Monoclinic In4Al4Se7S from first principles

This crystal was built from InAlS2 (I4/mcm) by relaxing it anew from a structure of space group Pnma, then replacing 87.5% of the S by Se in an ordered pattern.

How was it computed?
r2SCAN+rVV10: meta-GGA DFT (VASP), gave the structure
HSE06: hybrid DFT (VASP), at the r2SCAN+rVV10 geometry
rev-vdW-DF2: plane-wave DFT (VASP), relaxed for itself

Computing times, on virtual CPUs of a shared AMD EPYC server
Method | k-points | One run
r2SCAN+rVV10 (VASP) | 3×7×2 | 3.3 min on 8 CPUs
rev-vdW-DF2 (VASP) | 3×7×2 | 2.2 min on 12 CPUs
LAK (VASP) | 3×7×2 | 14 min on 2 CPUs
mTASK (VASP) | 3×7×2 | 34 min on 2 CPUs
HSE12 (VASP) | 2×4×1 | 4.3 min on 12 CPUs
HSE06 (VASP) | 2×5×2 | 17 min on 16 CPUs
One run is the wall time to compute the 16-atom cell from scratch, at fixed geometry with those k-points, plus any analysis of its bands, orbitals and charges, which differs between methods. Semilocal runs correct the energies, forces and stresses of HSE06 (VASP) for a coarse k-mesh, and a single run's time leaves them out.

The formation energy's elemental references include the S8 molecule. The HSE06 k-mesh is coarse, which can put its gap about 0.05 eV off. A review of the runs doubts the harmonic-mean electron mass from rev-vdW-DF2 (VASP) and r2SCAN+rVV10 (VASP), as the result may have an error that comes from the set-up or the analysis.

Where are the atoms?
The crystal is monoclinic (Pm). Its primitive cell in extended XYZ format, in Å:
16
Lattice="8.1027 0 -0.0375 0 3.8252 0 -0.0624 0 13.7289" pbc="T T T"
Al 4.043 0.956 1.278
Al 3.972 2.869 12.383
Al 0.023 2.869 8.166
Al 0.031 0.956 5.615
Se 5.143 0.956 3.293
Se 2.884 2.869 10.361
Se 6.959 2.869 10.102
Se 1.145 0.956 3.61
Se 5.376 0.956 12.966
Se 2.641 2.869 0.692
Se 6.724 2.869 6.105
S 1.246 0.956 7.603
In 4.542 0.956 8.765
In 3.467 2.869 4.9
In 7.511 2.869 2.02
In 0.513 0.956 11.711

What does the calculation predict?
Property | r2SCAN+rVV10 | HSE06 | rev-vdW-DF2
Band gap (eV) | 1.12 | 1.32 | 0.94
Formation energy (eV/atom) | −0.748 | n/a | −0.669
Volume per atom (Å³) | 26.59 | n/a | 26.76
Harmonic-mean electron mass (m_e) | 0.312 | 0.271 | 0.342
Harmonic-mean hole mass (m_e) | 0.81 | 0.74 | 1.13

In r2SCAN+rVV10 the gap is indirect; the valence edge is mainly In s and Se p; the conduction edge is mainly In p. mTASK in the program VASP disagrees on the band gap, giving 2.07 eV.